Crystal record: Tm3Eu2Pt3 (P63/mcm)

The starting structure is that of Tm5Pt3 (P63/mcm), with the Tm on one of its sites replaced by Eu.

Method
VASP relaxed the atoms and the lattice in PBE+U, with PBE PAW potentials (Eu, Tm_3, Pt), a 520 eV cutoff, Gaussian smearing of 0.1 eV, U = 6 eV on Eu f and 4×4×4 k-points along the computed cell's own vectors. The spins are collinear and spin–orbit coupling is left out, so no moment has an orbital part. An atom's moment is the part within a sphere round it, so the atoms' moments needn't add up to the cell's. In a test, a search of spin orders like the one below ended with antiparallel spins for three in four known antiferromagnets, and with parallel ones for seven in eight ferromagnets.

Computing times, on virtual CPUs of a shared server
Method | k-points | Work | Runs | Total CPU time
PBE+U (VASP) | 4×4×4 | 1 cell of 16 atoms, relaxed | 5 | 15 h
A total includes any relaxation, mostly from another method's geometry, and further runs for band edges, spin states, other properties or references, whose cells and meshes can differ.

A machine-learned potential finds that the relaxed structure, once disturbed, distorts and gains about 23 meV per atom or more. The 4f electrons of Tm are frozen in the core, as in Tm³⁺, so no computed moment includes theirs. By Hund's rules the free ion has 7 μB, from spin and orbit together, and a crystal's field can lower that. The PBE+U formation energy is against the pure elements, each relaxed by the same method, and has no fitted corrections. In a test on known compounds, such values lay typically 0.05 eV per atom from measured enthalpies, and over 0.18 in one case of ten. It doesn't show whether the crystal is stable against other compounds.

Structure
The crystal is hexagonal (P63/mcm). Its 16-atom cell in fractional coordinates:
a, b, c = 8.644, 8.644, 6.108 Å; α, β, γ = 90°, 90°, 120°
Eu 0.3333 0.6667 0.5
Eu 0.6667 0.3333 0.5
Eu 0.6667 0.3333 0
Eu 0.3333 0.6667 0
Tm 0.7511 0 0.25
Tm 0 0.7511 0.25
Tm 0.2489 0.2489 0.25
Tm 0.2489 0 0.75
Tm 0 0.2489 0.75
Tm 0.7511 0.7511 0.75
Pt 0.3691 0 0.25
Pt 0 0.3691 0.25
Pt 0.6309 0.6309 0.25
Pt 0.6309 0 0.75
Pt 0 0.6309 0.75
Pt 0.3691 0.3691 0.75

Spin moments in μB, without the 4f electrons of Tm, in the same order of atoms:
PBE+U: 6.78 6.78 6.78 6.78 0.04 0.04 0.04 0.04 0.04 0.04 −0.01 −0.01 −0.01 −0.01 −0.01 −0.01

Results
Property | Method and value
Net spin moment of the 16-atom cell, without the 4f electrons of Tm | PBE+U gives 29.04 μB
Formation energy | PBE+U gives −0.854 eV/atom
Volume | PBE+U gives 24.70 Å³ per atom

In PBE+U the state given has parallel spins, and no gap or one of under 0.1 eV. Its spins started with sizes of 7 μB on Eu. The crystal was first relaxed from a start with parallel spins, and two other patterns of signs were then tried at that geometry. The first state is the one given. The nearest other had antiparallel spins that cancel, and lay 10 meV per atom of Eu above it. An order that wasn't tried may lie lower. The relaxation kept the symmetry of the atoms and their starting spins. Any distortions of under 0.02 Å were then averaged out.